Relaxed structures from a DFT study of interstitial P in Ga2O3 (R-3c)

They can include metastable forms and reference structures, such as a clean host or a free molecule. Learned potentials proposed many of the starting structures, and made any amorphous part.

A periodic cell (Ga32O48P, net moment 1 μB), relaxed in DD-RSH-CAM:
81
Lattice="-4.9855 -8.6352 0 -9.971 0 0 -4.9855 -2.8784 -8.9624" pbc="T T T"
Ga -14.938 -8.585 -8.683
Ga -10.003 -8.579 -8.689
Ga -7.525 -4.303 -8.722
Ga -12.481 -4.257 -8.566
O -9.049 -10.027 -7.999
O -11.734 -8.72 -7.872
O -16.682 -8.599 -7.888
O -9.232 -7.007 -7.86
O -6.519 -5.693 -7.88
O -14.285 -4.406 -7.924
O -9.23 -4.418 -7.857
O -6.805 -2.722 -7.897
O -11.642 -2.645 -7.925
O -13.985 -10.033 -7.849
O -14.204 -7.026 -7.829
O -11.511 -5.715 -7.795
Ga -5.122 -2.786 -7.182
Ga -12.468 -7.194 -6.986
Ga -7.49 -7.039 -7.021
Ga -9.943 -2.864 -7.019
Ga -17.209 -9.725 -6.539
Ga -12.502 -10.049 -6.426
Ga -9.942 -5.768 -6.433
Ga -14.921 -5.731 -6.4
O -12.856 -3.853 -6.077
O -10.786 -10.106 -5.664
O -15.594 -10.169 -5.641
O -13.23 -8.561 -5.569
O -8.248 -8.335 -5.624
O -15.92 -7.177 -5.602
O -10.94 -7.19 -5.597
O -8.205 -5.833 -5.624
O -5.746 -4.194 -5.612
O -8.425 -2.873 -5.604
O -13.239 -6.115 -5.503
O -10.539 -4.261 -5.492
P -13.43 -2.56 -5.502
Ga -14.95 -8.619 -4.751
Ga -9.978 -8.618 -4.777
Ga -7.466 -4.308 -4.789
Ga -12.212 -4.7 -4.634
Ga -12.499 -7.356 -4.158
Ga -7.482 -7.176 -4.199
Ga -9.931 -2.892 -4.175
Ga -5.035 -2.968 -3.969
O -6.523 -8.659 -3.405
O -9.208 -7.309 -3.362
O -6.718 -5.626 -3.36
O -11.711 -3.054 -3.386
O -11.496 -8.681 -3.323
O -14.223 -7.387 -3.318
O -11.683 -5.786 -3.268
O -3.982 -4.421 -3.293
O -8.965 -4.325 -3.328
O -6.748 -3.009 -3.319
O -9.223 -1.336 -3.333
O -4.271 -1.255 -3.284
Ga -2.504 -1.441 -2.552
Ga -9.934 -5.775 -2.506
Ga -5.004 -5.808 -2.513
Ga -7.51 -1.45 -2.45
Ga -14.987 -8.649 -1.952
Ga -9.986 -8.629 -1.926
Ga -12.491 -4.306 -1.89
Ga -7.495 -4.313 -1.934
O -5.792 -7.069 -1.165
O -10.992 -1.439 -1.162
O -13.249 -8.777 -1.12
O -8.251 -8.744 -1.119
O -10.73 -7.049 -1.115
O -13.449 -5.748 -1.119
O -8.473 -5.741 -1.111
O -10.734 -4.42 -1.129
O -5.761 -4.428 -1.105
O -8.244 -2.757 -1.104
O -3.291 -2.735 -1.135
O -5.99 -1.429 -1.093
Ga -12.497 -7.204 -0.352
Ga -7.505 -7.177 -0.302
Ga -9.982 -2.847 -0.299
Ga -5.032 -2.848 -0.273

A periodic cell (Ga32O48P, charge -1), relaxed in DD-RSH-CAM:
81
Lattice="-4.9855 -8.6352 0 -9.971 0 0 -4.9855 -2.8784 -8.9624" pbc="T T T"
Ga -10.035 -8.509 -8.73
Ga -7.515 -4.316 -8.721
Ga -14.95 -8.61 -8.647
Ga -12.448 -4.266 -8.501
O -9.068 -9.942 -8.181
O -14.277 -4.481 -8.013
O -11.61 -2.657 -7.956
O -11.727 -8.724 -7.854
O -9.225 -6.997 -7.856
O -6.523 -5.713 -7.873
O -9.217 -4.42 -7.852
O -6.783 -2.724 -7.901
O -13.973 -10.045 -7.825
O -16.692 -8.644 -7.829
O -14.212 -7.054 -7.812
O -11.496 -5.744 -7.791
Ga -5.019 -2.772 -7.493
Ga -12.483 -7.205 -6.958
Ga -7.493 -7.061 -7.008
Ga -9.94 -2.871 -7.004
Ga -12.445 -10.064 -6.378
Ga -17.222 -9.749 -6.407
Ga -9.951 -5.77 -6.413
Ga -14.94 -5.737 -6.377
O -12.8 -3.922 -6.159
P -13.642 -2.654 -5.814
O -15.591 -10.178 -5.602
O -13.223 -8.566 -5.559
O -8.253 -8.329 -5.588
O -15.929 -7.206 -5.587
O -10.941 -7.18 -5.577
O -8.223 -5.854 -5.607
O -8.409 -2.874 -5.598
O -10.838 -10.038 -5.483
O -13.257 -6.126 -5.49
O -5.797 -4.328 -5.499
O -10.508 -4.239 -5.49
Ga -7.486 -4.328 -4.769
Ga -14.93 -8.616 -4.741
Ga -9.972 -8.599 -4.724
Ga -12.249 -4.609 -4.625
Ga -7.477 -7.177 -4.179
Ga -9.92 -2.887 -4.171
Ga -12.484 -7.326 -4.15
Ga -5.053 -2.923 -4.093
O -6.52 -8.665 -3.399
O -11.702 -3.043 -3.379
O -14.222 -7.38 -3.322
O -9.205 -7.3 -3.333
O -11.667 -5.748 -3.3
O -6.735 -5.646 -3.307
O -3.972 -4.376 -3.324
O -8.969 -4.329 -3.323
O -6.736 -3.008 -3.303
O -9.217 -1.333 -3.326
O -4.265 -1.252 -3.269
O -11.508 -8.632 -3.248
Ga -2.515 -1.441 -2.567
Ga -9.941 -5.767 -2.487
Ga -4.98 -5.782 -2.546
Ga -7.5 -1.453 -2.43
Ga -14.988 -8.64 -1.956
Ga -9.99 -8.631 -1.905
Ga -12.487 -4.281 -1.916
Ga -7.484 -4.318 -1.943
O -5.821 -7.066 -1.193
O -13.426 -5.717 -1.19
O -10.994 -1.44 -1.162
O -13.258 -8.775 -1.113
O -8.255 -8.741 -1.101
O -10.725 -7.029 -1.098
O -8.477 -5.733 -1.09
O -10.74 -4.426 -1.12
O -5.747 -4.41 -1.105
O -8.233 -2.784 -1.125
O -3.281 -2.723 -1.131
O -5.987 -1.431 -1.075
Ga -12.5 -7.179 -0.351
Ga -7.513 -7.172 -0.293
Ga -9.965 -2.875 -0.323
Ga -5.015 -2.828 -0.27

A periodic cell (Ga32O48P, charge -3), relaxed in DD-RSH-CAM:
81
Lattice="-4.9855 -8.6352 0 -9.971 0 0 -4.9855 -2.8784 -8.9624" pbc="T T T"
Ga -9.974 -8.607 -8.656
Ga -14.95 -8.646 -8.605
Ga -12.459 -4.324 -8.631
Ga -7.342 -4.218 -8.415
O -11.814 -10.969 -8.219
O -9.205 -7.06 -7.851
O -6.48 -5.996 -7.948
O -9.001 -10.069 -7.816
O -16.708 -8.816 -7.826
O -11.673 -8.581 -7.824
O -14.184 -7.053 -7.763
O -11.438 -5.717 -7.82
O -14.185 -4.431 -7.819
O -9.165 -4.398 -7.787
O -11.735 -2.765 -7.797
O -14.137 -10.033 -7.704
Ga -5.082 -2.81 -7.067
Ga -7.504 -7.277 -6.988
Ga -12.443 -7.14 -6.968
Ga -10.016 -2.861 -6.953
Ga -12.503 -9.983 -6.656
O -6.498 -3.98 -6.718
Ga -14.981 -5.79 -6.517
Ga -17.476 -10.124 -6.372
Ga -10.02 -5.775 -6.427
O -10.791 -10.219 -5.661
O -8.296 -8.578 -5.59
O -13.22 -8.515 -5.593
O -16.051 -7.395 -5.587
O -10.917 -7.232 -5.59
O -8.326 -5.985 -5.635
O -13.056 -5.903 -5.578
O -10.715 -4.199 -5.568
O -13.438 -2.903 -5.579
O -8.535 -2.776 -5.574
O -15.764 -10.23 -5.528
Ga -7.599 -4.309 -5.174
Ga -14.938 -8.675 -4.763
Ga -10.008 -8.685 -4.791
Ga -12.43 -4.3 -4.669
P -5.597 -4.931 -4.557
Ga -12.419 -7.18 -4.193
Ga -7.493 -7.249 -4.131
Ga -9.919 -2.865 -4.133
Ga -4.979 -2.853 -4.066
O -11.477 -8.644 -3.354
O -9.275 -7.349 -3.39
O -11.612 -5.663 -3.354
O -8.955 -4.33 -3.361
O -4.223 -1.311 -3.36
O -6.456 -8.691 -3.309
O -14.113 -7.397 -3.338
O -11.565 -2.931 -3.275
O -9.181 -1.311 -3.302
O -3.669 -4.179 -3.151
O -6.693 -2.877 -3.121
O -7.043 -6.128 -2.701
Ga -9.933 -5.755 -2.515
Ga -4.925 -5.776 -2.53
Ga -7.465 -1.384 -2.458
Ga -2.479 -1.447 -2.445
Ga -14.9 -8.666 -1.951
Ga -9.989 -8.61 -1.966
Ga -7.452 -4.295 -2.031
Ga -12.402 -4.273 -1.798
O -8.253 -8.701 -1.274
O -13.179 -8.779 -1.081
O -10.746 -7.085 -1.102
O -5.492 -7.065 -1.101
O -13.369 -5.741 -1.055
O -10.688 -4.452 -1.113
O -5.692 -4.421 -1.119
O -8.569 -5.685 -0.967
O -8.236 -2.769 -1.038
O -3.192 -2.669 -1.032
O -10.914 -1.395 -1.01
O -5.915 -1.383 -1.024
Ga -7.368 -7.116 -0.82
Ga -9.961 -2.893 -0.283
Ga -4.926 -2.838 -0.28
Ga -12.447 -7.192 -0.248

A periodic cell (Ga32O48P, net moment 1 μB), relaxed in DD-RSH-CAM:
81
Lattice="-4.9855 -8.6352 0 -9.971 0 0 -4.9855 -2.8784 -8.9624" pbc="T T T"
Ga -7.479 -4.319 -8.741
Ga -14.978 -8.647 -8.626
Ga -9.952 -8.65 -8.625
Ga -12.462 -4.295 -8.625
O -11.499 -5.783 -7.852
O -13.993 -10.076 -7.844
O -8.973 -10.076 -7.844
O -16.7 -8.778 -7.84
O -11.722 -8.741 -7.848
O -14.175 -7.066 -7.849
O -9.208 -7.081 -7.841
O -6.511 -5.734 -7.836
O -14.192 -4.433 -7.841
O -9.186 -4.447 -7.834
O -6.737 -2.773 -7.832
O -11.718 -2.733 -7.841
Ga -7.477 -7.22 -7.058
Ga -9.992 -2.87 -7.058
Ga -4.966 -2.866 -7.057
Ga -12.464 -7.197 -6.942
Ga -12.463 -10.018 -6.453
Ga -14.905 -5.79 -6.454
Ga -10.023 -5.788 -6.453
Ga -17.449 -10.077 -6.418
O -8.261 -5.98 -5.723
O -5.647 -4.171 -5.724
O -8.522 -2.81 -5.72
O -15.724 -10.195 -5.597
O -10.718 -10.184 -5.649
O -13.221 -8.5 -5.587
O -8.24 -8.527 -5.596
O -15.919 -7.215 -5.645
O -10.961 -7.203 -5.584
O -13.211 -5.897 -5.587
Ga -7.476 -4.319 -5.554
O -10.753 -4.197 -5.649
O -13.428 -2.875 -5.594
Ga -14.952 -8.633 -4.767
Ga -9.978 -8.636 -4.767
Ga -12.462 -4.327 -4.768
Ga -7.478 -7.269 -4.245
Ga -12.466 -7.197 -4.155
Ga -10.032 -2.848 -4.243
Ga -4.928 -2.842 -4.242
O -6.484 -8.662 -3.376
O -11.47 -8.611 -3.35
O -9.199 -7.297 -3.359
O -6.61 -5.839 -3.356
O -9.227 -4.325 -3.363
P -7.479 -4.323 -3.363
O -4.041 -4.32 -3.364
O -11.735 -3.009 -3.372
O -6.603 -2.798 -3.362
O -9.201 -1.339 -3.359
O -4.217 -1.283 -3.373
O -14.188 -7.351 -3.346
O -11.738 -5.627 -3.347
Ga -2.493 -1.441 -2.566
Ga -10.034 -5.792 -2.477
Ga -4.928 -5.795 -2.478
Ga -7.476 -1.37 -2.478
Ga -14.963 -8.64 -1.953
Ga -9.966 -8.643 -1.954
Ga -12.462 -4.314 -1.954
Ga -7.478 -4.318 -1.167
O -13.222 -8.752 -1.126
O -8.231 -8.779 -1.136
O -10.739 -7.082 -1.126
O -5.735 -7.096 -1.074
O -13.426 -5.764 -1.124
O -10.749 -4.445 -1.075
O -3.24 -2.747 -1.136
O -10.96 -1.437 -1.132
O -5.949 -1.423 -1.072
O -8.521 -5.829 -0.996
O -5.648 -4.472 -1.001
O -8.265 -2.66 -1
Ga -7.477 -7.258 -0.268
Ga -12.463 -7.198 -0.303
Ga -10.023 -2.852 -0.267
Ga -4.934 -2.851 -0.268
